Relaxed structures: LuPd2Si2

In LuPd2Si2, one Pd atom in 10 was replaced by Cu, Pt or Au. All runs used one cell of 25 atoms, in which the atoms and the lattice relaxed.

LuPd2Si2 (I4/mmm), relaxed in HISS (our DFT code):
{"group": "I4/mmm", "cell": {"a": 4.112, "c": 9.76}, "sites": [["Lu", "2a", 0, 0, 0], ["Pd", "4d", 0, 0.5, 0.25], ["Si", "4e", 0, 0, 0.383]]}

LuPd2Si2 (I4/mmm), relaxed in HSE06 (our DFT code):
{"group": "I4/mmm", "cell": {"a": 4.12, "c": 9.79}, "sites": [["Lu", "2a", 0, 0, 0], ["Pd", "4d", 0, 0.5, 0.25], ["Si", "4e", 0, 0, 0.3827]]}

LuPd2Si2 (I4/mmm), relaxed in optB88-vdW (CP2K):
{"group": "I4/mmm", "cell": {"a": 4.134, "c": 9.893}, "sites": [["Lu", "2a", 0, 0, 0], ["Pd", "4d", 0, 0.5, 0.25], ["Si", "4e", 0, 0, 0.3849]]}

Cu substituting for Pd in LuPd2Si2 (I4/mmm), 1 in 10, relaxed in r2SCAN (our DFT code):
{"group": "I-4", "cell": {"a": 9.064, "c": 9.965}, "sites": [["Cu", "2a", 0, 0, 0], ["Lu", "2d", 0, 0.5, 0.75], ["Lu", "8g", 0.1001, 0.801, 0.2494], ["Pd", "2b", 0, 0, 0.5], ["Pd", "8g", 0.0992, 0.2979, 0.0003], ["Pd", "8g", 0.1007, 0.3001, 0.4999], ["Si", "4f", 0, 0.5, 0.1351], ["Si", "8g", 0.0984, 0.8029, 0.8649], ["Si", "8g", 0.1, 0.7993, 0.6352]]}

Cu substituting for Pd in LuPd2Si2 (I4/mmm), 1 in 10, relaxed in PBEsol (our DFT code):
{"group": "I-4", "cell": {"a": 8.996, "c": 9.941}, "sites": [["Cu", "2a", 0, 0, 0], ["Lu", "2d", 0, 0.5, 0.75], ["Lu", "8g", 0.1002, 0.8008, 0.2494], ["Pd", "2b", 0, 0, 0.5], ["Pd", "8g", 0.0993, 0.2984, 0.0002], ["Pd", "8g", 0.101, 0.3, 0.5001], ["Si", "4f", 0, 0.5, 0.1351], ["Si", "8g", 0.0984, 0.8034, 0.8651], ["Si", "8g", 0.0999, 0.7993, 0.6353]]}

Cu substituting for Pd in LuPd2Si2 (I4/mmm), 1 in 10, relaxed in HSE06 (our DFT code):
{"group": "I-4", "cell": {"a": 9.131, "c": 9.882}, "sites": [["Cu", "2a", 0, 0, 0], ["Lu", "2d", 0, 0.5, 0.75], ["Lu", "8g", 0.1001, 0.8013, 0.2497], ["Pd", "2b", 0, 0, 0.5], ["Pd", "8g", 0.0995, 0.2975, 0.0008], ["Pd", "8g", 0.1003, 0.3003, 0.4995], ["Si", "4f", 0, 0.5, 0.1337], ["Si", "8g", 0.0987, 0.8013, 0.8654], ["Si", "8g", 0.1002, 0.7991, 0.6331]]}

Pt substituting for Pd in LuPd2Si2 (I4/mmm), 1 in 10, relaxed in r2SCAN (our DFT code):
{"group": "I-4", "cell": {"a": 9.132, "c": 9.911}, "sites": [["Lu", "2d", 0, 0.5, 0.75], ["Lu", "8g", 0.0996, 0.7999, 0.2493], ["Pd", "2b", 0, 0, 0.5], ["Pd", "8g", 0.1, 0.3001, 0.5003], ["Pd", "8g", 0.1005, 0.3008, 0.9992], ["Pt", "2a", 0, 0, 0], ["Si", "4f", 0, 0.5, 0.1348], ["Si", "8g", 0.0999, 0.8008, 0.6352], ["Si", "8g", 0.1001, 0.8002, 0.866]]}

Pt substituting for Pd in LuPd2Si2 (I4/mmm), 1 in 10, relaxed in PBEsol (our DFT code):
{"group": "I-4", "cell": {"a": 9.05, "c": 9.916}, "sites": [["Lu", "2d", 0, 0.5, 0.75], ["Lu", "8g", 0.0996, 0.8001, 0.2493], ["Pd", "2b", 0, 0, 0.5], ["Pd", "8g", 0.0995, 0.3002, 0.5002], ["Pd", "8g", 0.1005, 0.3002, 0.9995], ["Pt", "2a", 0, 0, 0], ["Si", "4f", 0, 0.5, 0.1351], ["Si", "8g", 0.1001, 0.8008, 0.6352], ["Si", "8g", 0.1003, 0.7995, 0.8653]]}

Pt substituting for Pd in LuPd2Si2 (I4/mmm), 1 in 10, relaxed in HSE06 (our DFT code):
{"group": "I-4", "cell": {"a": 9.218, "c": 9.786}, "sites": [["Lu", "2d", 0, 0.5, 0.75], ["Lu", "8g", 0.0996, 0.8, 0.2495], ["Pd", "2b", 0, 0, 0.5], ["Pd", "8g", 0.1001, 0.3007, 0.9993], ["Pd", "8g", 0.1006, 0.3003, 0.5003], ["Pt", "2a", 0, 0, 0], ["Si", "4f", 0, 0.5, 0.1329], ["Si", "8g", 0.0998, 0.8005, 0.6329], ["Si", "8g", 0.0999, 0.8007, 0.8677]]}

Pt substituting for Pd in LuPd2Si2 (I4/mmm), 1 in 10, relaxed in optB88-vdW (CP2K):
{"group": "I-4", "cell": {"a": 9.257, "c": 9.878}, "sites": [["Lu", "2d", 0, 0.5, 0.75], ["Lu", "8g", 0.0984, 0.8, 0.2467], ["Pd", "2b", 0, 0, 0.5], ["Pd", "8g", 0.1002, 0.2999, 0.5003], ["Pd", "8g", 0.1008, 0.3014, 0.999], ["Pt", "2a", 0, 0, 0], ["Si", "4f", 0, 0.5, 0.1348], ["Si", "8g", 0.0996, 0.8011, 0.6356], ["Si", "8g", 0.1003, 0.7999, 0.8663]]}

Au substituting for Pd in LuPd2Si2 (I4/mmm), 1 in 10, relaxed in r2SCAN (our DFT code):
{"group": "I-4", "cell": {"a": 9.134, "c": 9.975}, "sites": [["Au", "2a", 0, 0, 0], ["Lu", "2d", 0, 0.5, 0.75], ["Lu", "8g", 0.0998, 0.8001, 0.2509], ["Pd", "2b", 0, 0, 0.5], ["Pd", "8g", 0.1, 0.2997, 0.4985], ["Pd", "8g", 0.1003, 0.301, 0.0005], ["Si", "4f", 0, 0.5, 0.1352], ["Si", "8g", 0.0997, 0.7999, 0.6339], ["Si", "8g", 0.1026, 0.7941, 0.8624]]}

Au substituting for Pd in LuPd2Si2 (I4/mmm), 1 in 10, relaxed in PBEsol (our DFT code):
{"group": "I-4", "cell": {"a": 9.068, "c": 9.947}, "sites": [["Au", "2a", 0, 0, 0], ["Lu", "2d", 0, 0.5, 0.75], ["Lu", "8g", 0.0998, 0.8002, 0.2507], ["Pd", "2b", 0, 0, 0.5], ["Pd", "8g", 0.0999, 0.2995, 0.4983], ["Pd", "8g", 0.1002, 0.301, 0.0004], ["Si", "4f", 0, 0.5, 0.135], ["Si", "8g", 0.0995, 0.7998, 0.6339], ["Si", "8g", 0.1027, 0.794, 0.8628]]}

Au substituting for Pd in LuPd2Si2 (I4/mmm), 1 in 10, relaxed in HISS (our DFT code):
{"group": "I-4", "cell": {"a": 9.176, "c": 9.861}, "sites": [["Au", "2a", 0, 0, 0], ["Lu", "2d", 0, 0.5, 0.75], ["Lu", "8g", 0.0997, 0.8003, 0.251], ["Pd", "2b", 0, 0, 0.5], ["Pd", "8g", 0.1, 0.3, 0.4986], ["Pd", "8g", 0.1002, 0.3006, 0.0006], ["Si", "4f", 0, 0.5, 0.134], ["Si", "8g", 0.0998, 0.7997, 0.6324], ["Si", "8g", 0.1025, 0.794, 0.863]]}

Au substituting for Pd in LuPd2Si2 (I4/mmm), 1 in 10, relaxed in HSE06 (our DFT code):
{"group": "I-4", "cell": {"a": 9.199, "c": 9.886}, "sites": [["Au", "2a", 0, 0, 0], ["Lu", "2d", 0, 0.5, 0.75], ["Lu", "8g", 0.0998, 0.8003, 0.251], ["Pd", "2b", 0, 0, 0.5], ["Pd", "8g", 0.1, 0.2999, 0.4984], ["Pd", "8g", 0.1003, 0.3007, 0.0007], ["Si", "4f", 0, 0.5, 0.1336], ["Si", "8g", 0.0997, 0.7997, 0.6321], ["Si", "8g", 0.1026, 0.7938, 0.8635]]}
